Relaxed structures: In6AsSb5

In In6AsSb5, one In atom in 12 (site 3 of 3) was replaced by Si, Zn or Cd. All runs used one cell of 24 atoms, in which the atoms and the lattice relaxed.

In6AsSb5 (P-4m2), relaxed in MS2 (VASP):
{"group": "P-4m2", "cell": {"a": 4.57, "c": 19.268}, "sites": [["As", "1c", 0.5, 0.5, 0.5], ["In", "2g", 0, 0.5, 0.0846], ["In", "2g", 0, 0.5, 0.4256], ["In", "2g", 0, 0.5, 0.7449], ["Sb", "1a", 0, 0, 0], ["Sb", "2e", 0, 0, 0.3403], ["Sb", "2f", 0.5, 0.5, 0.1699]]}

Si substituting for In (site 3 of 3) in In6AsSb5 (P-4m2), 1 in 12, relaxed in PBE (VASP):
24
Lattice="4.6436 4.6279 0 -4.6436 4.6279 0 0 -4.6279 19.4997" pbc="T T T"
In 0 2.314 1.591
In 0 6.942 1.591
Sb 2.322 2.27 3.258
Sb -2.322 2.357 3.258
In 2.322 4.628 4.906
In -2.322 4.628 5.003
Sb -0.026 0 6.621
Sb 0.026 4.628 6.621
In 0 2.314 8.308
In 0 6.942 8.308
As -2.322 2.333 9.771
As 2.322 2.295 9.771
In -2.322 0 11.184
In 2.322 0 11.268
Sb -0.042 0 12.918
Sb 0.042 4.628 12.918
In 0 -2.314 14.584
In 0 2.314 14.584
Sb 2.322 2.183 16.294
Sb -2.322 2.445 16.294
Si 2.322 0 17.838
In -2.322 0 17.856
Sb 0.13 0 19.374
Sb 4.514 0 19.374

Zn substituting for In (site 3 of 3) in In6AsSb5 (P-4m2), 1 in 12, relaxed in PBE (VASP):
24
Lattice="4.5699 4.6053 0 -4.5699 4.6053 0 0 -4.6053 19.743" pbc="T T T"
In 0 2.303 1.593
In 0 6.908 1.593
Sb -2.285 2.32 3.321
Sb 2.285 2.286 3.321
In -2.285 4.605 5.032
In 2.285 4.605 4.991
Sb -0.011 0 6.714
Sb 0.011 4.605 6.714
In 0 2.303 8.404
In 0 6.908 8.404
As -2.285 2.308 9.89
As 2.285 2.297 9.89
In -2.285 0 11.352
In 2.285 0 11.378
Sb -0.012 0 13.076
Sb 0.012 4.605 13.076
In 0 -2.303 14.768
In 0 2.303 14.768
Sb 2.285 2.191 16.5
Sb -2.285 2.414 16.5
In -2.285 0 18.043
Zn 2.285 0 18.037
Sb 0.116 0 19.647
Sb 4.453 0 19.647

Cd substituting for In (site 3 of 3) in In6AsSb5 (P-4m2), 1 in 12, spin-polarized, relaxed in PBE (VASP):
24
Lattice="4.6036 4.6255 0 -4.6036 4.6255 0 0 -4.6255 19.8507" pbc="T T T"
Sb 0.016 4.626 0.005
Sb 4.587 4.626 0.005
In 0 2.313 1.684
In 0 6.938 1.684
Sb -2.302 2.305 3.398
Sb 2.302 2.32 3.398
In -2.302 4.626 5.073
In 2.302 4.626 5.089
Sb 0.004 0 6.769
Sb -0.004 4.626 6.769
In 0 2.313 8.451
In 0 6.938 8.451
As -2.302 2.309 9.923
As 2.302 2.316 9.923
In -2.302 0 11.399
In 2.302 0 11.384
Sb 0.007 0 13.083
Sb -0.007 4.626 13.083
In 0 -2.313 14.774
In 0 2.313 14.774
Sb -2.302 2.337 16.474
Sb 2.302 2.289 16.474
In -2.302 0 18.139
Cd 2.302 0 18.151

Cd substituting for In (site 3 of 3) in In6AsSb5 (P-4m2), 1 in 12, spin-polarized, relaxed in MS2 (VASP):
24
Lattice="4.5176 4.5416 0 -4.5176 4.5416 0 0 -4.5416 19.5053" pbc="T T T"
Sb 0.02 4.542 -0.002
Sb 4.497 4.542 -0.002
In 0 2.271 1.644
In 0 6.812 1.644
Sb -2.259 2.261 3.325
Sb 2.259 2.28 3.325
In -2.259 4.542 4.963
In 2.259 4.542 4.986
Sb 0.007 0 6.639
Sb -0.007 4.542 6.639
In 0 2.271 8.294
In 0 6.812 8.294
As -2.259 2.258 9.752
As 2.259 2.283 9.752
In -2.259 0 11.233
In 2.259 0 11.176
Sb 0.019 0 12.872
Sb -0.019 4.542 12.872
In 0 -2.271 14.538
In 0 2.271 14.538
Sb 2.259 2.245 16.206
Sb -2.259 2.297 16.206
In -2.259 0 17.829
Cd 2.259 0 17.838
